Relaxed structures: Sn

In pure Sn, every Sn atom was replaced by Al or Si. Each began in the structure of Sn, and the atoms and the lattice relaxed within its symmetry.

Sn (I41/amd), relaxed in PBE (Quantum ESPRESSO):
{"group": "I4_1/amd", "origin": 2, "cell": {"a": 5.935, "c": 3.231}, "sites": [["Sn", "4a", 0, 0.25, 0.875]]}

Sn (I41/amd), relaxed in LAK (VASP):
{"group": "I4_1/amd", "origin": 2, "cell": {"a": 6.027, "c": 3.305}, "sites": [["Sn", "4a", 0, 0.25, 0.875]]}

Al (I41/amd), unstable to distortion according to a learned potential, relaxed in PBE (Quantum ESPRESSO):
{"group": "I4_1/amd", "origin": 2, "cell": {"a": 5.281, "c": 2.742}, "sites": [["Al", "4a", 0, 0.25, 0.875]]}

Si (I41/amd), relaxed in PBE (Quantum ESPRESSO):
{"group": "I4_1/amd", "origin": 2, "cell": {"a": 4.835, "c": 2.626}, "sites": [["Si", "4a", 0, 0.25, 0.875]]}

Si (I41/amd), relaxed in LAK (VASP):
{"group": "I4_1/amd", "origin": 2, "cell": {"a": 4.777, "c": 2.617}, "sites": [["Si", "4a", 0, 0.25, 0.875]]}
